Relaxed structures: Ta2NbC2Si

In Ta2NbC2Si, every Nb atom was replaced by V, Zr or Hf. Each began in the structure of Ta2NbC2Si, and the atoms and the lattice relaxed within its symmetry.

Ta2NbC2Si (I4mm), relaxed in r2SCAN (our DFT code):
{"group": "I4mm", "cell": {"a": 3.085, "c": 17.719}, "sites": [["C", "2a", 0, 0, 0.1805], ["C", "2a", 0, 0, 0.8087], ["Nb", "2a", 0, 0, 0.6835], ["Si", "2a", 0, 0, 0.4611], ["Ta", "2a", 0, 0, 0.0593], ["Ta", "2a", 0, 0, 0.3069]]}

Ta2NbC2Si (I4mm), relaxed in vdW-DF3-opt2 (Quantum ESPRESSO):
{"group": "I4mm", "cell": {"a": 3.085, "c": 17.694}, "sites": [["C", "2a", 0, 0, 0.1802], ["C", "2a", 0, 0, 0.8096], ["Nb", "2a", 0, 0, 0.6839], ["Si", "2a", 0, 0, 0.4606], ["Ta", "2a", 0, 0, 0.0591], ["Ta", "2a", 0, 0, 0.3066]]}

Ta2NbC2Si (I4mm), relaxed in r2SCAN+SOC (our DFT code):
{"group": "I4mm", "cell": {"a": 3.085, "c": 17.697}, "sites": [["C", "2a", 0, 0, 0.1806], ["C", "2a", 0, 0, 0.8088], ["Nb", "2a", 0, 0, 0.6834], ["Si", "2a", 0, 0, 0.4612], ["Ta", "2a", 0, 0, 0.0591], ["Ta", "2a", 0, 0, 0.3069]]}

Ta2NbC2Si (I4mm), relaxed in HSE06 (our DFT code):
{"group": "I4mm", "cell": {"a": 3.072, "c": 17.696}, "sites": [["C", "2a", 0, 0, 0.1803], ["C", "2a", 0, 0, 0.8087], ["Nb", "2a", 0, 0, 0.6842], ["Si", "2a", 0, 0, 0.4603], ["Ta", "2a", 0, 0, 0.0598], ["Ta", "2a", 0, 0, 0.3067]]}

Ta2NbC2Si (I4mm), relaxed in HISS (our DFT code):
{"group": "I4mm", "cell": {"a": 3.064, "c": 17.654}, "sites": [["C", "2a", 0, 0, 0.1808], ["C", "2a", 0, 0, 0.8082], ["Nb", "2a", 0, 0, 0.6838], ["Si", "2a", 0, 0, 0.4604], ["Ta", "2a", 0, 0, 0.0601], ["Ta", "2a", 0, 0, 0.3067]]}

Ta2VC2Si (I4mm), relaxed in r2SCAN (our DFT code):
{"group": "I4mm", "cell": {"a": 3.0, "c": 17.619}, "sites": [["C", "2a", 0, 0, 0.1803], ["C", "2a", 0, 0, 0.8054], ["Si", "2a", 0, 0, 0.4603], ["Ta", "2a", 0, 0, 0.0626], ["Ta", "2a", 0, 0, 0.3045], ["V", "2a", 0, 0, 0.6869]]}

Ta2VC2Si (I4mm), relaxed in r2SCAN+SOC (our DFT code):
{"group": "I4mm", "cell": {"a": 2.998, "c": 17.61}, "sites": [["C", "2a", 0, 0, 0.1803], ["C", "2a", 0, 0, 0.8055], ["Si", "2a", 0, 0, 0.4603], ["Ta", "2a", 0, 0, 0.0625], ["Ta", "2a", 0, 0, 0.3045], ["V", "2a", 0, 0, 0.6868]]}

Ta2VC2Si (I4mm), relaxed in HISS (our DFT code):
{"group": "I4mm", "cell": {"a": 2.98, "c": 17.506}, "sites": [["C", "2a", 0, 0, 0.1805], ["C", "2a", 0, 0, 0.8042], ["Si", "2a", 0, 0, 0.4601], ["Ta", "2a", 0, 0, 0.0633], ["Ta", "2a", 0, 0, 0.3042], ["V", "2a", 0, 0, 0.6877]]}

Ta2ZrC2Si (I4mm), unstable to distortion according to a learned potential, relaxed in PBEsol (our DFT code):
{"group": "I4mm", "cell": {"a": 3.302, "c": 15.338}, "sites": [["C", "2a", 0, 0, 0.1742], ["C", "2a", 0, 0, 0.8209], ["Si", "2a", 0, 0, 0.4873], ["Ta", "2a", 0, 0, 0.0356], ["Ta", "2a", 0, 0, 0.3104], ["Zr", "2a", 0, 0, 0.6717]]}

Ta2ZrC2Si (I4mm), unstable to distortion according to a learned potential, relaxed in r2SCAN+SOC (our DFT code):
{"group": "I4mm", "cell": {"a": 3.316, "c": 15.647}, "sites": [["C", "2a", 0, 0, 0.1754], ["C", "2a", 0, 0, 0.8175], ["Si", "2a", 0, 0, 0.4888], ["Ta", "2a", 0, 0, 0.0384], ["Ta", "2a", 0, 0, 0.3088], ["Zr", "2a", 0, 0, 0.6712]]}

Ta2ZrC2Si (I4mm), unstable to distortion according to a learned potential, relaxed in HISS (our DFT code):
{"group": "I4mm", "cell": {"a": 3.311, "c": 15.303}, "sites": [["C", "2a", 0, 0, 0.1742], ["C", "2a", 0, 0, 0.8202], ["Si", "2a", 0, 0, 0.4893], ["Ta", "2a", 0, 0, 0.0345], ["Ta", "2a", 0, 0, 0.31], ["Zr", "2a", 0, 0, 0.6718]]}

Ta2HfC2Si (I4mm), relaxed in PBEsol (our DFT code) (doubtful: two programs disagree under PBEsol):
{"group": "I4mm", "cell": {"a": 3.104, "c": 17.699}, "sites": [["C", "2a", 0, 0, 0.1796], ["C", "2a", 0, 0, 0.8132], ["Hf", "2a", 0, 0, 0.6831], ["Si", "2a", 0, 0, 0.4598], ["Ta", "2a", 0, 0, 0.0577], ["Ta", "2a", 0, 0, 0.3066]]}

Ta2HfC2Si (I4mm), relaxed in vdW-DF3-opt2 (Quantum ESPRESSO):
{"group": "I4mm", "cell": {"a": 3.12, "c": 17.831}, "sites": [["C", "2a", 0, 0, 0.1799], ["C", "2a", 0, 0, 0.8127], ["Hf", "2a", 0, 0, 0.6831], ["Si", "2a", 0, 0, 0.4595], ["Ta", "2a", 0, 0, 0.0581], ["Ta", "2a", 0, 0, 0.3067]]}

Ta2HfC2Si (I4mm), relaxed in r2SCAN+SOC (our DFT code):
{"group": "I4mm", "cell": {"a": 3.116, "c": 17.884}, "sites": [["C", "2a", 0, 0, 0.18], ["C", "2a", 0, 0, 0.8118], ["Hf", "2a", 0, 0, 0.683], ["Si", "2a", 0, 0, 0.4598], ["Ta", "2a", 0, 0, 0.0582], ["Ta", "2a", 0, 0, 0.3073]]}

Ta2HfC2Si (I4mm), relaxed in HSE06 (our DFT code):
{"group": "I4mm", "cell": {"a": 3.107, "c": 17.957}, "sites": [["C", "2a", 0, 0, 0.1795], ["C", "2a", 0, 0, 0.8119], ["Hf", "2a", 0, 0, 0.684], ["Si", "2a", 0, 0, 0.458], ["Ta", "2a", 0, 0, 0.0591], ["Ta", "2a", 0, 0, 0.3075]]}

Ta2HfC2Si (I4mm), relaxed in HISS (our DFT code):
{"group": "I4mm", "cell": {"a": 3.099, "c": 17.935}, "sites": [["C", "2a", 0, 0, 0.1798], ["C", "2a", 0, 0, 0.8113], ["Hf", "2a", 0, 0, 0.6839], ["Si", "2a", 0, 0, 0.4579], ["Ta", "2a", 0, 0, 0.0595], ["Ta", "2a", 0, 0, 0.3075]]}

Ta2HfC2Si (I4mm), held on the lattice of Ta2NbC2Si, relaxed in r2SCAN (our DFT code):
{"group": "I4mm", "cell": {"a": 3.085, "c": 17.72}, "sites": [["C", "2a", 0, 0, 0.1794], ["C", "2a", 0, 0, 0.8131], ["Hf", "2a", 0, 0, 0.6831], ["Si", "2a", 0, 0, 0.4589], ["Ta", "2a", 0, 0, 0.0574], ["Ta", "2a", 0, 0, 0.308]]}

Ta2HfC2Si (I4mm), held on the lattice of Ta2NbC2Si, relaxed in PBEsol (our DFT code):
{"group": "I4mm", "cell": {"a": 3.069, "c": 17.586}, "sites": [["C", "2a", 0, 0, 0.1791], ["C", "2a", 0, 0, 0.8146], ["Hf", "2a", 0, 0, 0.6832], ["Si", "2a", 0, 0, 0.4588], ["Ta", "2a", 0, 0, 0.057], ["Ta", "2a", 0, 0, 0.3073]]}

Ta2HfC2Si (I4mm), held on the lattice of Ta2NbC2Si, relaxed in r2SCAN+SOC (our DFT code):
{"group": "I4mm", "cell": {"a": 3.085, "c": 17.696}, "sites": [["C", "2a", 0, 0, 0.1795], ["C", "2a", 0, 0, 0.8131], ["Hf", "2a", 0, 0, 0.6829], ["Si", "2a", 0, 0, 0.4593], ["Ta", "2a", 0, 0, 0.0572], ["Ta", "2a", 0, 0, 0.3079]]}

Ta2HfC2Si (I4mm), held on the lattice of Ta2NbC2Si, relaxed in HISS (our DFT code):
{"group": "I4mm", "cell": {"a": 3.064, "c": 17.653}, "sites": [["C", "2a", 0, 0, 0.1792], ["C", "2a", 0, 0, 0.8131], ["Hf", "2a", 0, 0, 0.6837], ["Si", "2a", 0, 0, 0.4575], ["Ta", "2a", 0, 0, 0.0582], ["Ta", "2a", 0, 0, 0.3083]]}
